Tetragonal Zr2IrCo3Si4 from first principles

Zr2IrCo3Si4 was derived from Zr2IrNi3Si4 (P-4m2) by replacing Ni by Co.

How was it computed?
We optimised the atoms and lattice with plane-wave r2SCAN in VASP, keeping the symmetry. For comparison we relaxed it with PBEsol (VASP), the machine-learned potential PET-OMat-S and SG4 (VASP).

Computing times, on virtual CPUs of a shared Intel Xeon server
Method | k-points | One run
r2SCAN (VASP) | 8×8×4 | 4.9 min on 2 CPUs
PBEsol (VASP) | 8×8×4 | 3.1 min on 1 CPU
SG4 (VASP) | 8×8×4 | 3 min on 1 CPU
r2SCAN+rVV10 (VASP) | 8×8×4 | 12 min on 1 CPU
PET-OMat-S | n/a | under 1 s on 1 CPU
One run is the wall time to compute the 10-atom cell from scratch, at fixed geometry with those k-points, plus any analysis of its bands, orbitals and charges, which differs between methods.

The properties listed below are for a state with no moment on Co. SG4 is a GGA for solids, built on the semiclassical atom's expansion to fourth order. The density of states is a broadened average over interpolated bands, and can be 20% or more from the value at the Fermi level itself.

Where are the atoms?
The crystal is tetragonal (P-4m2). Its primitive cell in POSCAR format:
Zr2IrCo3Si4
1.0
-3.867 0 0
0 -3.867 0
0 0 9.2689
Si Co Zr Ir
4 3 2 1
Direct
0.5 0.5 0.5
0 0 0.5
0 0.5 0.8579
0.5 0 0.1421
0 0 0
0 0.5 0.623
0.5 0 0.377
0 0.5 0.2616
0.5 0 0.7384
0.5 0.5 0

What does the calculation predict?
Property | Method and value
Formation energy (eV/atom) | r2SCAN gives −0.808, PBEsol gives −0.903, PET-OMat-S gives −0.830
Volume per atom (Å³) | r2SCAN gives 13.86, PBEsol gives 13.71, PET-OMat-S gives 14.11, SG4 gives 13.70
Bulk modulus (GPa) | PET-OMat-S gives 185
Density of states at E_F (states/eV per atom) | r2SCAN gives 0.47, PBEsol gives 0.54, SG4 gives 0.54

It has no band gap in r2SCAN, and the states at the Fermi level are mainly Co d and Zr d.

What is known of its stability?
At 0 K, PET-OMat-S finds no imaginary vibration in a supercell of 40 atoms.